Computed properties of Pb2CdS3 (I4/mmm)

The starting structure is that of PbS (Fm-3m), with 1/3 of the Pb replaced by Cd in one ordered arrangement.

How was it computed?
We optimised the atoms and lattice with plane-wave HSE06 in our DFT code, keeping the symmetry. For comparison we relaxed it with r2SCAN (our DFT code) and the machine-learned potential SevenNet-0.

Computing times, on virtual CPUs of a shared Intel Xeon server
Method | k-points | One run
HSE06 (our DFT code) | 7×7×7 | 47 s on 6 CPUs
HSE06 (VASP) | 4×4×4 | not given
r2SCAN (our DFT code) | 7×7×7 | 56 s on 1 CPU
MVS (VASP) | 7×7×7 | not given
rSCAN (GPAW) | 7×7×7 | not given
DSH (VASP) | 4×4×4 | not given
SevenNet-0 | n/a | under 1 s on 1 CPU
One run is the wall time to compute the 6-atom cell from scratch, at fixed geometry with those k-points, plus any analysis of its bands, orbitals and charges, which differs between methods. One run of DSH (VASP) leaves out the run for its permittivity. Semilocal runs correct the energies, forces and stresses of HSE06 (VASP) for a coarse k-mesh, and a single run's time leaves them out.

A machine-learned potential finds that this structure, once disturbed, distorts and gains at least 8 meV per atom. Spin-orbit coupling is left out of the properties listed below, though the crystal holds Pb. The formation energy's elemental references include the S8 molecule.

Where are the atoms?
data_Pb2CdS3
_symmetry_space_group_name_H-M 'I4/mmm'
_symmetry_Int_Tables_number 139
_cell_length_a 4.168
_cell_length_b 4.168
_cell_length_c 17.277
_cell_angle_alpha 90
_cell_angle_beta 90
_cell_angle_gamma 90
loop_
_atom_site_label
_atom_site_fract_x
_atom_site_fract_y
_atom_site_fract_z
S1 0 0 0.1497
S2 0 0 0.5
Cd1 0 0 0
Pb1 0 0 0.3409

What does the calculation predict?
Property | Method and value
Band gap (eV) | HSE06 gives 0.85, r2SCAN gives 0.53
Formation energy (eV/atom) | HSE06 gives −0.576, r2SCAN gives −0.685, SevenNet-0 gives −0.528
Volume per atom (Å³) | HSE06 gives 25.01, r2SCAN gives 24.96, SevenNet-0 gives 25.44
Bulk modulus (GPa) | SevenNet-0 gives 41

In HSE06 the gap is indirect; the valence edge is mainly S p and Pb s; the conduction edge is mainly Cd s and Pb p. Local-orbital LDA in the program CP2K disagrees on the band gap, giving 0.00 eV. PBEsol in the program VASP disagrees on the band gap, giving 0.00 eV.

What is known of its stability?
At 0 K, PBEsol in the program VASP finds it unstable, with imaginary vibration at the zone centre (down to 43i cm⁻¹).